Tetragonal VCu8 from first principles

This crystal was derived from VPt8 (I4/mmm) by replacing Pt by Cu.

Method
We optimised the atoms and lattice with plane-wave r2SCAN in VASP, keeping the symmetry. We then ran PBEsol+SOC (VASP) on the result. For comparison we relaxed it with PBEsol (VASP) and the machine-learned potential PET-OMat-S.

Computing times, on virtual CPUs of a shared Intel Xeon server
Method | k-points | One run
r2SCAN (VASP) | 9×9×9 | not given
PBEsol (VASP) | 9×9×9 | not given
PBEsol+SOC (VASP) | 9×9×9 | not given
rSCAN (VASP) | 9×9×9 | not given
PET-OMat-S | n/a | under 1 s on 1 CPU
PBEsol+DMFT (w2dynamics) | 10×10×10 | 4.9 min on 16 CPUs
One run is the wall time to compute the 9-atom cell from scratch, at fixed geometry with those k-points, plus any analysis of its bands, orbitals and charges, which differs between methods. DMFT's k-points and times are for primitive cells, which can have fewer atoms, and one run covers its bands and all the iterations of its loop.

r2SCAN tends to overstate a metal's moments. Optical values are for the mean permittivity over polarisations, from direct transitions, broadened by 0.1 eV or more, and lack excitons, local fields and phonons. They have a k-mesh of their own (12×12×12), which can leave them a few per cent off. Free electrons have Gaussian fillings of 0.2 eV here, and an assumed damping of 0.1 eV. In tests on known metals, the reflectance of orange or red light was typically 5 points off, but up to 30 in coloured ones such as copper and gold. In tests on known crystals, the index and extinction at 193 nm were typically 0.1 off, and at times 0.6. The density of states is a broadened average over interpolated bands, and can be 20% or more from the value at the Fermi level itself. The spins were started parallel, and another order may lie lower.

Properties
Property | r2SCAN | PBEsol | PBEsol+SOC | PET-OMat-S
Formation energy (eV/atom) | 0.086 | 0.118 | n/a | 0.097
Spin moment per atom (μB) | 0.31 | 0.27 | 0.28 | n/a
Volume per atom (Å³) | 11.96 | 11.72 | n/a | 12.16
Reflectance at 589 nm (%) | 63.9 | 61.3 | n/a | n/a
Refractive index at 589 nm | 2.43 | 2.97 | n/a | n/a
Extinction coefficient at 193 nm | 1.99 | 1.89 | n/a | n/a
Bulk modulus (GPa) | n/a | n/a | n/a | 138
Density of states at E_F (states/eV per atom) | 0.47 | 0.74 | 0.71 | n/a

It has no band gap in r2SCAN, and the states at the Fermi level are mainly Cu d and V d. Dynamical mean-field theory (PBEsol+DMFT in w2dynamics; U = 4.9 eV and J = 0.64 eV on V d) describes the paramagnet at 600 K. Such results depend on U and J. The paramagnet is a bad metal, in which d electrons of V scatter too strongly to form quasiparticles, so it has no mass enhancement. It has unscreened d moments of up to 2.8 μB.

Stability
At 0 K, PET-OMat-S finds no imaginary vibration in a supercell of 72 atoms. In r2SCAN it is unstable against its elements.

Structure
The crystal is tetragonal (I4/mmm). Its primitive cell in extended XYZ format, in Å:
9
Lattice="-3.8123 3.8123 1.8521 3.8123 -3.8123 1.8521 3.8123 3.8123 -1.8521" pbc="T T T"
V 0 0 0
Cu 2.52 2.52 0
Cu 1.292 1.292 1.852
Cu 1.292 -1.292 1.852
Cu -1.292 1.292 1.852
Cu 2.566 0 0
Cu 5.059 0 0
Cu 0 2.566 0
Cu 0 5.059 0